Crystal record: RbScZnBr3Cl3 (P1)

This crystal was built from RbScHgBr6 (P312) by replacing Hg by Zn, then replacing 50% of the Br by Cl in an ordered pattern.

Our DFT code relaxed the cell in HSE06, with our DFT code's soft PAW datasets, plane waves to 420 eV, Gaussian smearing of 0.02 eV, and energies, forces and stresses corrected to twice the k-points along each axis by r2SCAN's change. That geometry also served for LDA+U (VASP; U = 7.5 eV on Zn d). A copy was also relaxed with r2SCAN (our DFT code).

Computing times, on virtual CPUs of a shared Intel Xeon server
Method | k-points | One run
HSE06 (our DFT code) | 3×3×2 | 3.2 min on 1 CPU
r2SCAN (our DFT code) | 4×4×3 | 4.4 min on 1 CPU
LDA+U (VASP) | 4×4×3 | not given
r2SCAN+rVV10 (our DFT code) | 4×4×3 | 2.1 min on 1 CPU
B1WC (VASP) | 3×3×2 | not given
HSE06+BSE (VASP) | 4×4×3 | not given
One run is the wall time to compute the 9-atom cell from scratch, at fixed geometry with those k-points, plus any analysis of its bands, orbitals and charges, which differs between methods. Semilocal runs correct the energies, forces and stresses of HSE06 (our DFT code) for a coarse k-mesh, and a single run's time leaves them out. The time of a method with +BSE in its name includes its semilocal bands and screening, but not the run whose gap it borrows.

The formation energy's elemental references include the Br2 molecule. The HSE06 k-mesh is coarse, which can put its gap about 0.05 eV off.

Property | HSE06 | r2SCAN | LDA+U
Band gap (eV) | 4.51 | 3.57 | 3.03
Formation energy (eV/atom) | −1.815 | −1.917 | n/a
Volume per atom (Å³) | 32.37 | 31.70 | n/a

In HSE06 the gap is nearly direct. Excitons were added by the Bethe-Salpeter equation (HSE06+BSE, in VASP), on PBEsol bands moved rigidly to the gap of HSE06. In tests, such excitons' binding energies lay up to 35% above those of published calculations. The ions are held still. In a polar crystal their screening weakens the real binding, at times severalfold if it is well under 1 eV. The equation's k-mesh and limited bands can put its refractive index 5% off, or 10% near the absorption edge. HSE06's gap is often 1 to 3 eV too narrow in a wide-gap crystal, and about 1 eV in a thin film, which puts the excitons too low by as much, and an index up to 15% too high. In HSE06+BSE, the lowest direct exciton's binding energy is 1.25 eV, the lowest bright exciton's energy is 3.26 eV and the mean refractive index at 589 nm is 1.97. The binding energy counts from the smallest direct gap, and that exciton is bright.

At 0 K, HSE06 finds no imaginary vibration at the zone centre.

data_RbScZnBr3Cl3
_symmetry_space_group_name_H-M 'P1'
_symmetry_Int_Tables_number 1
_cell_length_a 6.651
_cell_length_b 6.667
_cell_length_c 7.548
_cell_angle_alpha 90.2
_cell_angle_beta 90.3
_cell_angle_gamma 119.48
loop_
_atom_site_label
_atom_site_fract_x
_atom_site_fract_y
_atom_site_fract_z
Sc1 0.3329 0.6771 0.5044
Cl1 0.9999 0.636 0.3254
Br1 0.3667 0.3717 0.296
Br2 0.6404 0.0093 0.2993
Cl2 0.6156 0.6233 0.6868
Br3 0.9959 0.3828 0.7153
Cl3 0.381 0.01 0.685
Rb1 0.0004 0.9493 0.9878
Zn1 0.6671 0.3407 0.5